Computed properties of Al2AsBi (C222)

This crystal was built from Al2AsSb (C222; itself made from AlAs by substitution) by replacing Sb by Bi.

Structure relaxed by r2SCAN in our DFT code. Also run on that structure: the hybrid HSE06 (VASP).

Computing times, on virtual CPUs of a shared AMD EPYC server
Method | k-points | One run
r2SCAN (our DFT code) | 5×5×5 | 2.1 min on 1 CPU
r2SCAN (VASP) | 5×5×5 | not given
revTPSS (VASP) | 5×5×5 | not given
TPSSh (VASP) | 3×3×3 | not given
HSE06 (VASP) | 3×3×3 | not given
One run is the wall time to compute the 12-atom cell from scratch, at fixed geometry with those k-points, plus any analysis of its bands, orbitals and charges, which differs between methods.

Spin-orbit coupling is left out of the properties listed below, though the crystal holds Bi. For the thermal conductivity, force constants were fitted to randomly displaced supercells, with k-meshes of their own, for the phonons' Boltzmann equation with three-phonon, four-phonon and isotope scattering. The crystal is perfect, ordered and at its 0 K volume, and conduction and scattering by electrons are left out. With r2SCAN or PBEsol, half of about 90 measured crystals came within a fifth and nine in ten within a factor of 2, not counting the softest and most anharmonic, for which no value is given. A random alloy can conduct several times less than an ordered one, and tens of times less if its masses differ widely. A learned potential lacks long-range dipole forces, and is typically 10 to 25% from DFT.

The crystal is orthorhombic (C222). Its primitive cell in POSCAR format:
Al2AsBi
1.0
3.0144 -8.97 0
3.0144 8.97 0
0 0 6.0146
Al As Bi
6 3 3
Direct
0 0.5 0.7917
0.3054 0.1384 0.7419
0.6946 0.8616 0.7419
0.5 0 0.2083
0.8616 0.6946 0.2581
0.1384 0.3054 0.2581
0.1639 0.8361 0
0.8361 0.1639 0
0 0 0.5
0.5 0.5 0
0.6702 0.3298 0.5
0.3298 0.6702 0.5

At 0 K, r2SCAN finds no imaginary vibration at the zone centre.

Property | r2SCAN | HSE06
Band gap (eV) | 0.99 | 1.18
Formation energy (eV/atom) | −0.277 | n/a
Volume per atom (Å³) | 27.10 | n/a
Mean lattice thermal conductivity at 300 K (W/(m K)) | 16.9 | n/a

In r2SCAN the gap is direct; the valence edge is mainly Bi p and As p; the conduction edge is mainly Al s and As s. OptB88-vdW in the program VASP disagrees on the band gap, giving 0.39 eV. Local-orbital PBEsol in the program SIESTA disagrees on the band gap, giving 0.51 eV. MN12-L in the program VASP has no result, as it failed a test of convergence.